Relaxed structures: Cs2NaGaF6

In Cs2NaGaF6, one Na atom in 4 was replaced by Cd or Hg. All runs used one cell of 40 atoms, in which the atoms and the lattice relaxed.

Cs2NaGaF6 (R-3m), relaxed in r2SCAN:
{"group": "R-3m", "cell": {"a": 6.227, "c": 30.168}, "sites": [["Cs", "6c", 0, 0, 0.1278], ["Cs", "6c", 0, 0, 0.2819], ["F", "18h", 0.0418, 0.5209, 0.7027], ["F", "18h", 0.0511, 0.5255, 0.1288], ["Ga", "3a", 0, 0, 0], ["Ga", "3b", 0, 0, 0.5], ["Na", "6c", 0, 0, 0.403]]}

Cs2NaGaF6 (R-3m), relaxed in PBEsol:
{"group": "R-3m", "cell": {"a": 6.207, "c": 30.27}, "sites": [["Cs", "6c", 0, 0, 0.1279], ["Cs", "6c", 0, 0, 0.282], ["F", "18h", 0.0405, 0.5203, 0.7028], ["F", "18h", 0.0482, 0.5241, 0.1289], ["Ga", "3a", 0, 0, 0], ["Ga", "3b", 0, 0, 0.5], ["Na", "6c", 0, 0, 0.4033]]}

Cs2NaGaF6 (R-3m), relaxed in r2SCAN+D4:
{"group": "R-3m", "cell": {"a": 6.208, "c": 30.078}, "sites": [["Cs", "6c", 0, 0, 0.1278], ["Cs", "6c", 0, 0, 0.2819], ["F", "18h", 0.0412, 0.5206, 0.7027], ["F", "18h", 0.0503, 0.5251, 0.1287], ["Ga", "3a", 0, 0, 0], ["Ga", "3b", 0, 0, 0.5], ["Na", "6c", 0, 0, 0.403]]}

Cd substituting for Na in Cs2NaGaF6 (R-3m), 1 in 4, relaxed in r2SCAN:
40
Lattice="-3.1357 5.4311 0 3.1357 5.4311 0 0 -3.6207 -20.4482" pbc="T T T"
F 0 -2.08 -19.489
F -1.801 1.04 -19.489
F 1.801 1.04 -19.489
Cs 0 3.621 -18.969
Cd 0 0 -18.323
Cs 0 7.241 -16.44
F 0 1.545 -16.303
F -1.797 4.658 -16.303
F 1.797 4.658 -16.303
Ga 0 0 -15.175
F 0 -1.529 -14.043
F -1.324 0.765 -14.043
F 1.324 0.765 -14.043
Cs 0 3.621 -14.012
Na 0 0 -12.255
Cs 0 7.241 -11.733
F 0 2.044 -11.257
F -1.365 4.409 -11.257
F 1.365 4.409 -11.257
Ga 0 3.621 -10.173
F -1.365 2.833 -9.089
F 1.365 2.833 -9.089
F 0 5.197 -9.089
Cs 0 0 -8.624
Na 0 7.241 -8.095
Cs 0 3.621 -6.328
F -1.32 6.479 -6.311
F 1.32 6.479 -6.311
F 0 8.766 -6.311
Ga 0 7.241 -5.17
Cs 0 0 -4.019
F -1.815 2.573 -4.029
F 1.815 2.573 -4.029
F 0 5.717 -4.029
Na 0 7.241 -2.245
Cs 0 3.621 -1.709
F -1.765 6.223 -1.244
F 1.765 6.223 -1.244
F 0 9.279 -1.244
Ga 0 0 -0.176

Cd substituting for Na in Cs2NaGaF6 (R-3m), 1 in 4, relaxed in PBEsol:
40
Lattice="-3.125 5.4126 0 3.125 5.4126 0 0 -3.6084 -20.487" pbc="T T T"
F 0 -2.058 -19.505
F -1.782 1.029 -19.505
F 1.782 1.029 -19.505
Cs 0 3.608 -19.024
Cd 0 0 -18.336
Cs 0 7.217 -16.466
F 0 1.555 -16.35
F -1.779 4.635 -16.35
F 1.779 4.635 -16.35
Ga 0 0 -15.218
F 0 -1.538 -14.082
F -1.332 0.769 -14.082
F 1.332 0.769 -14.082
Cs 0 3.608 -14.047
Na 0 0 -12.297
Cs 0 7.217 -11.759
F 0 2.031 -11.289
F -1.366 4.397 -11.289
F 1.366 4.397 -11.289
Ga 0 3.608 -10.198
F -1.366 2.82 -9.107
F 1.366 2.82 -9.107
F 0 5.186 -9.107
Cs 0 0 -8.64
Na 0 7.217 -8.101
Cs 0 3.608 -6.337
F -1.329 6.449 -6.319
F 1.329 6.449 -6.319
F 0 8.752 -6.319
Ga 0 7.217 -5.176
Cs 0 0 -4.016
F -1.796 2.572 -4.035
F 1.796 2.572 -4.035
F 0 5.682 -4.035
Na 0 7.217 -2.252
Cs 0 3.608 -1.688
F -1.752 6.205 -1.239
F 1.752 6.205 -1.239
F 0 9.24 -1.239
Ga 0 0 -0.162

Cd substituting for Na in Cs2NaGaF6 (R-3m), 1 in 4, relaxed in r2SCAN+D4:
40
Lattice="-3.1259 5.4142 0 3.1259 5.4142 0 0 -3.6095 -20.3876" pbc="T T T"
F 0 -2.071 -19.43
F -1.794 1.036 -19.43
F 1.794 1.036 -19.43
Cs 0 3.609 -18.901
Cd 0 0 -18.273
Cs 0 7.219 -16.394
F 0 1.546 -16.258
F -1.787 4.641 -16.258
F 1.787 4.641 -16.258
Ga 0 0 -15.132
F 0 -1.529 -14.001
F -1.324 0.764 -14.001
F 1.324 0.764 -14.001
Cs 0 3.609 -13.966
Na 0 0 -12.218
Cs 0 7.219 -11.697
F 0 2.034 -11.226
F -1.364 4.397 -11.226
F 1.364 4.397 -11.226
Ga 0 3.609 -10.143
F -1.363 2.822 -9.06
F 1.363 2.822 -9.06
F 0 5.184 -9.06
Cs 0 0 -8.598
Na 0 7.219 -8.071
Cs 0 3.61 -6.31
F -1.32 6.457 -6.294
F 1.32 6.457 -6.294
F 0 8.743 -6.294
Ga 0 7.219 -5.154
Cs 0 0 -4.002
F -1.806 2.567 -4.014
F 1.806 2.567 -4.014
F 0 5.695 -4.014
Na 0 7.219 -2.236
Cs 0 3.61 -1.707
F -1.756 6.205 -1.243
F 1.756 6.205 -1.243
F 0 9.247 -1.243
Ga 0 0 -0.178

Hg substituting for Na in Cs2NaGaF6 (R-3m), 1 in 4, spin-polarized, relaxed in r2SCAN:
40
Lattice="-3.1277 5.4173 0 3.1277 5.4173 0 0 -3.6115 -20.729" pbc="T T T"
F 0 -2.073 -19.893
F -1.795 1.036 -19.893
F 1.795 1.036 -19.893
Cs 0 3.612 -19.402
Hg 0 0 -18.502
Cs 0 7.223 -16.575
F 0 1.554 -16.401
F -1.782 4.64 -16.401
F 1.782 4.64 -16.401
Ga 0 0 -15.293
F 0 -1.529 -14.159
F -1.325 0.765 -14.159
F 1.325 0.765 -14.159
Cs 0 3.612 -14.124
Na 0 0 -12.372
Cs 0 7.223 -11.842
F 0 2.036 -11.364
F -1.365 4.399 -11.364
F 1.365 4.399 -11.364
Ga 0 3.612 -10.281
F -1.363 2.824 -9.195
F 1.363 2.824 -9.195
F 0 5.186 -9.195
Cs 0 0 -8.735
Na 0 7.223 -8.196
Cs 0 3.612 -6.433
F -1.32 6.461 -6.411
F 1.32 6.461 -6.411
F 0 8.747 -6.411
Ga 0 7.223 -5.27
Cs 0 0 -4.119
F -1.808 2.568 -4.127
F 1.808 2.568 -4.127
F 0 5.699 -4.127
Na 0 7.223 -2.36
Cs 0 3.612 -1.752
F -1.758 6.208 -1.342
F 1.758 6.208 -1.342
F 0 9.253 -1.342
Ga 0 0 -0.278

Hg substituting for Na in Cs2NaGaF6 (R-3m), 1 in 4, spin-polarized, relaxed in PBEsol:
40
Lattice="-3.1153 5.3959 0 3.1153 5.3959 0 0 -3.5973 -20.7951" pbc="T T T"
F 0 -2.047 -19.946
F -1.773 1.023 -19.946
F 1.773 1.023 -19.946
Cs 0 3.597 -19.503
Hg 0 0 -18.534
Cs 0 7.195 -16.589
F 0 1.563 -16.46
F -1.762 4.615 -16.46
F 1.762 4.615 -16.46
Ga 0 0 -15.35
F 0 -1.538 -14.212
F -1.332 0.769 -14.212
F 1.332 0.769 -14.212
Cs 0 3.597 -14.174
Na 0 0 -12.426
Cs 0 7.195 -11.876
F 0 2.021 -11.41
F -1.365 4.386 -11.41
F 1.365 4.386 -11.41
Ga 0 3.597 -10.318
F -1.365 2.809 -9.226
F 1.365 2.809 -9.226
F 0 5.173 -9.226
Cs 0 0 -8.764
Na 0 7.195 -8.214
Cs 0 3.597 -6.45
F -1.329 6.428 -6.431
F 1.329 6.428 -6.431
F 0 8.729 -6.431
Ga 0 7.195 -5.288
Cs 0 0 -4.13
F -1.787 2.566 -4.144
F 1.787 2.566 -4.144
F 0 5.661 -4.144
Na 0 7.195 -2.38
Cs 0 3.597 -1.728
F -1.744 6.187 -1.342
F 1.744 6.187 -1.342
F 0 9.209 -1.342
Ga 0 0 -0.268

Hg substituting for Na in Cs2NaGaF6 (R-3m), 1 in 4, spin-polarized, relaxed in r2SCAN+D4:
40
Lattice="-3.1178 5.4002 0 3.1178 5.4002 0 0 -3.6002 -20.6594" pbc="T T T"
F 0 -2.065 -19.822
F -1.788 1.032 -19.822
F 1.788 1.032 -19.822
Cs 0 3.6 -19.31
Hg 0 0 -18.445
Cs 0 7.2 -16.533
F 0 1.556 -16.351
F -1.771 4.622 -16.351
F 1.771 4.622 -16.351
Ga 0 0 -15.245
F 0 -1.529 -14.114
F -1.324 0.765 -14.114
F 1.324 0.765 -14.114
Cs 0 3.6 -14.077
Na 0 0 -12.333
Cs 0 7.2 -11.805
F 0 2.026 -11.329
F -1.363 4.387 -11.329
F 1.363 4.387 -11.329
Ga 0 3.6 -10.247
F -1.362 2.814 -9.163
F 1.362 2.814 -9.163
F 0 5.173 -9.163
Cs 0 0 -8.707
Na 0 7.2 -8.169
Cs 0 3.6 -6.411
F -1.319 6.439 -6.391
F 1.319 6.439 -6.391
F 0 8.723 -6.391
Ga 0 7.2 -5.251
Cs 0 0 -4.103
F -1.798 2.562 -4.109
F 1.798 2.562 -4.109
F 0 5.677 -4.109
Na 0 7.2 -2.347
Cs 0 3.6 -1.747
F -1.749 6.191 -1.338
F 1.749 6.191 -1.338
F 0 9.22 -1.338
Ga 0 0 -0.278

Hg substituting for Na in Cs2NaGaF6 (R-3m), 1 in 4, spin-polarized, relaxed in HSE06:
40
Lattice="-3.1583 5.4703 0 3.1583 5.4703 0 0 -3.6469 -21.0144" pbc="T T T"
F 0 -2.096 -20.187
F -1.815 1.048 -20.187
F 1.815 1.048 -20.187
Cs 0 3.647 -19.771
Hg 0 0 -18.739
Cs 0 7.294 -16.723
F 0 1.547 -16.605
F -1.819 4.697 -16.605
F 1.819 4.697 -16.605
Ga 0 0 -15.489
F 0 -1.529 -14.349
F -1.324 0.765 -14.349
F 1.324 0.765 -14.349
Cs 0 3.647 -14.325
Na 0 0 -12.534
Cs 0 7.294 -12.003
F 0 2.068 -11.507
F -1.367 4.436 -11.507
F 1.367 4.436 -11.507
Ga 0 3.647 -10.42
F -1.366 2.858 -9.33
F 1.366 2.858 -9.33
F 0 5.224 -9.33
Cs 0 0 -8.847
Na 0 7.294 -8.309
Cs 0 3.647 -6.52
F -1.321 6.531 -6.492
F 1.321 6.531 -6.492
F 0 8.819 -6.492
Ga 0 7.294 -5.35
Cs 0 0 -4.184
F -1.838 2.586 -4.204
F 1.838 2.586 -4.204
F 0 5.769 -4.204
Na 0 7.294 -2.414
Cs 0 3.647 -1.784
F -1.786 6.263 -1.355
F 1.786 6.263 -1.355
F 0 9.356 -1.355
Ga 0 0 -0.278
